Relaxed structures: BaSrF2I2

In BaSrF2I2, one Ba atom in 4 was replaced by Rb or Cs. All runs used one cell of 24 atoms, in which the atoms and the lattice relaxed.

Rb substituting for Ba in BaSrF2I2 (R-3m), 1 in 4, spin-polarized, relaxed in PBEsol (VASP):
{"group": "R-3m", "cell": {"a": 8.358, "c": 36.941}, "sites": [["Ba", "9e", 0, 0.5, 0], ["F", "6c", 0, 0, 0.1456], ["F", "18h", 0.0009, 0.5004, 0.1454], ["I", "6c", 0, 0, 0.3956], ["I", "18h", 0.007, 0.5035, 0.3968], ["Rb", "3a", 0, 0, 0], ["Sr", "3b", 0, 0, 0.5], ["Sr", "9d", 0, 0.5, 0.5]]}

Cs substituting for Ba in BaSrF2I2 (R-3m), 1 in 4, spin-polarized, relaxed in PBEsol (VASP):
{"group": "R-3m", "cell": {"a": 8.397, "c": 37.111}, "sites": [["Ba", "9e", 0, 0.5, 0], ["Cs", "3a", 0, 0, 0], ["F", "6c", 0, 0, 0.146], ["F", "18h", 0.001, 0.5005, 0.1457], ["I", "6c", 0, 0, 0.3948], ["I", "18h", 0.019, 0.5095, 0.3979], ["Sr", "3b", 0, 0, 0.5], ["Sr", "9d", 0, 0.5, 0.5]]}
